Relaxed structures: Ag2Cu2Al

The amount of Au in Ag2Cu2Al was varied, by putting it in place of one Cu atom (site 4 of 4) in cells of 40 and 10 atoms. In each cell the atoms and the lattice relaxed.

Ag2Cu2Al (P3m1), relaxed in HISS:
{"group": "P3m1", "cell": {"a": 2.833, "c": 21.66}, "sites": [["Ag", "1a", 0, 0, 0.0402], ["Ag", "1a", 0, 0, 0.2477], ["Ag", "1a", 0, 0, 0.6533], ["Ag", "1c", "2/3", "1/3", 0.3607], ["Al", "1a", 0, 0, 0.8467], ["Al", "1c", "2/3", "1/3", 0.1443], ["Cu", "1a", 0, 0, 0.4624], ["Cu", "1c", "2/3", "1/3", 0.5514], ["Cu", "1c", "2/3", "1/3", 0.7561], ["Cu", "1c", "2/3", "1/3", 0.9373]]}

Ag2Cu2Al (P3m1), relaxed in HSE06:
{"group": "P3m1", "cell": {"a": 2.837, "c": 21.655}, "sites": [["Ag", "1a", 0, 0, 0.0403], ["Ag", "1a", 0, 0, 0.2477], ["Ag", "1a", 0, 0, 0.6531], ["Ag", "1c", "2/3", "1/3", 0.3609], ["Al", "1a", 0, 0, 0.8466], ["Al", "1c", "2/3", "1/3", 0.1443], ["Cu", "1a", 0, 0, 0.4625], ["Cu", "1c", "2/3", "1/3", 0.5513], ["Cu", "1c", "2/3", "1/3", 0.7559], ["Cu", "1c", "2/3", "1/3", 0.9373]]}

Au substituting for Cu (site 4 of 4) in Ag2Cu2Al (P3m1), 6.25% Au, relaxed in r2SCAN:
{"group": "P3m1", "cell": {"a": 5.615, "c": 21.687}, "sites": [["Ag", "1a", 0, 0, 0.3619], ["Ag", "1c", "2/3", "1/3", 0.0382], ["Ag", "1c", "2/3", "1/3", 0.2467], ["Ag", "1c", "2/3", "1/3", 0.6516], ["Ag", "3d", 0.0025, 0.5012, 0.3593], ["Ag", "3d", 0.1661, 0.3322, 0.6555], ["Ag", "3d", 0.1665, 0.3329, 0.2473], ["Ag", "3d", 0.1667, 0.3333, 0.0383], ["Al", "1a", 0, 0, 0.143], ["Al", "1c", "2/3", "1/3", 0.8469], ["Al", "3d", 0.0003, 0.5001, 0.1429], ["Al", "3d", 0.1668, 0.3336, 0.8462], ["Au", "1c", "2/3", "1/3", 0.4665], ["Cu", "1a", 0, 0, 0.5528], ["Cu", "1a", 0, 0, 0.7566], ["Cu", "1a", 0, 0, 0.9362], ["Cu", "3d", 0.0008, 0.5004, 0.9363], ["Cu", "3d", 0.0266, 0.5133, 0.5543], ["Cu", "3d", 0.1653, 0.3307, 0.4635], ["Cu", "3d", 0.5021, 0.0042, 0.7562]]}

Au substituting for Cu (site 4 of 4) in Ag2Cu2Al (P3m1), 6.25% Au, relaxed in PBEsol:
{"group": "P3m1", "cell": {"a": 5.584, "c": 21.495}, "sites": [["Ag", "1a", 0, 0, 0.3614], ["Ag", "1c", "2/3", "1/3", 0.0391], ["Ag", "1c", "2/3", "1/3", 0.2469], ["Ag", "1c", "2/3", "1/3", 0.6515], ["Ag", "3d", 0.0024, 0.5012, 0.3589], ["Ag", "3d", 0.1661, 0.3322, 0.6551], ["Ag", "3d", 0.1664, 0.3329, 0.2475], ["Ag", "3d", 0.1667, 0.3333, 0.039], ["Al", "1a", 0, 0, 0.1435], ["Al", "1c", "2/3", "1/3", 0.8469], ["Al", "3d", 0.0003, 0.5002, 0.1434], ["Al", "3d", 0.1668, 0.3337, 0.8463], ["Au", "1c", "2/3", "1/3", 0.4655], ["Cu", "1a", 0, 0, 0.5526], ["Cu", "1a", 0, 0, 0.756], ["Cu", "1a", 0, 0, 0.9369], ["Cu", "3d", 0.0006, 0.5003, 0.9371], ["Cu", "3d", 0.024, 0.512, 0.5542], ["Cu", "3d", 0.1659, 0.3318, 0.4627], ["Cu", "3d", 0.502, 0.0041, 0.7556]]}

Au substituting for Cu (site 4 of 4) in Ag2Cu2Al (P3m1), 6.25% Au, relaxed in HISS:
{"group": "P3m1", "cell": {"a": 5.66, "c": 21.909}, "sites": [["Ag", "1a", 0, 0, 0.3599], ["Ag", "1c", "2/3", "1/3", 0.0396], ["Ag", "1c", "2/3", "1/3", 0.2456], ["Ag", "1c", "2/3", "1/3", 0.6535], ["Ag", "3d", 0.0018, 0.5009, 0.3577], ["Ag", "3d", 0.1663, 0.3327, 0.6555], ["Ag", "3d", 0.1665, 0.333, 0.2464], ["Ag", "3d", 0.1667, 0.3333, 0.0394], ["Al", "1a", 0, 0, 0.1431], ["Al", "1c", "2/3", "1/3", 0.8475], ["Al", "3d", 0.0004, 0.5002, 0.143], ["Al", "3d", 0.1667, 0.3334, 0.8472], ["Au", "1c", "2/3", "1/3", 0.4643], ["Cu", "1a", 0, 0, 0.5528], ["Cu", "1a", 0, 0, 0.7572], ["Cu", "1a", 0, 0, 0.9372], ["Cu", "3d", 0.0002, 0.5001, 0.9373], ["Cu", "3d", 0.0186, 0.5093, 0.5542], ["Cu", "3d", 0.1667, 0.3334, 0.4621], ["Cu", "3d", 0.5009, 0.0018, 0.757]]}

Au substituting for Cu (site 4 of 4) in Ag2Cu2Al (P3m1), 6.25% Au, relaxed in HSE06:
{"group": "P3m1", "cell": {"a": 5.667, "c": 21.899}, "sites": [["Ag", "1a", 0, 0, 0.3602], ["Ag", "1c", "2/3", "1/3", 0.0396], ["Ag", "1c", "2/3", "1/3", 0.2457], ["Ag", "1c", "2/3", "1/3", 0.6531], ["Ag", "3d", 0.0019, 0.501, 0.3579], ["Ag", "3d", 0.1663, 0.3326, 0.6554], ["Ag", "3d", 0.1665, 0.333, 0.2465], ["Ag", "3d", 0.1667, 0.3333, 0.0395], ["Al", "1a", 0, 0, 0.1432], ["Al", "1c", "2/3", "1/3", 0.8474], ["Al", "3d", 0.0004, 0.5002, 0.1431], ["Al", "3d", 0.1667, 0.3334, 0.8471], ["Au", "1c", "2/3", "1/3", 0.4645], ["Cu", "1a", 0, 0, 0.5527], ["Cu", "1a", 0, 0, 0.757], ["Cu", "1a", 0, 0, 0.9372], ["Cu", "3d", 0.0002, 0.5001, 0.9373], ["Cu", "3d", 0.0198, 0.5099, 0.5541], ["Cu", "3d", 0.1664, 0.3328, 0.4621], ["Cu", "3d", 0.5011, 0.0021, 0.7568]]}

Au substituting for Cu (site 4 of 4) in Ag2Cu2Al (P3m1), 25% Au, relaxed in r2SCAN:
10
Lattice="1.4163 -2.4532 0 -2.8327 0 0 0 0 -21.9548" pbc="T T T"
Cu 0 -1.635 -20.548
Al 0 0 -18.62
Cu 0 -1.635 -16.691
Ag 0 0 -14.507
Cu 0 -1.635 -12.356
Au 0 0 -10.206
Ag 0 -1.635 -7.725
Ag 0 0 -5.295
Al 0 -1.635 -3.041
Ag 0 0 -0.785

Au substituting for Cu (site 4 of 4) in Ag2Cu2Al (P3m1), 25% Au, relaxed in PBEsol:
10
Lattice="1.4092 -2.4408 0 -2.8184 0 0 0 0 -21.7005" pbc="T T T"
Cu 0 -1.627 -20.329
Al 0 0 -18.405
Cu 0 -1.627 -16.48
Ag 0 0 -14.322
Cu 0 -1.627 -12.195
Au 0 0 -10.065
Ag 0 -1.627 -7.638
Ag 0 0 -5.244
Al 0 -1.627 -3.024
Ag 0 0 -0.799

Au substituting for Cu (site 4 of 4) in Ag2Cu2Al (P3m1), 25% Au, relaxed in HISS:
10
Lattice="1.433 -2.4821 0 -2.8661 0 0 0 0 -21.9305" pbc="T T T"
Cu 0 -1.655 -20.562
Al 0 0 -18.613
Cu 0 -1.655 -16.663
Ag 0 0 -14.447
Cu 0 -1.655 -12.274
Au 0 0 -10.149
Ag 0 -1.655 -7.716
Ag 0 0 -5.3
Al 0 -1.655 -3.081
Ag 0 0 -0.849

Au substituting for Cu (site 4 of 4) in Ag2Cu2Al (P3m1), 25% Au, relaxed in HSE06:
10
Lattice="1.4353 -2.486 0 -2.8706 0 0 0 0 -21.9198" pbc="T T T"
Cu 0 -1.657 -20.552
Al 0 0 -18.602
Cu 0 -1.657 -16.652
Ag 0 0 -14.439
Cu 0 -1.657 -12.271
Au 0 0 -10.147
Ag 0 -1.657 -7.712
Ag 0 0 -5.296
Al 0 -1.657 -3.08
Ag 0 0 -0.849
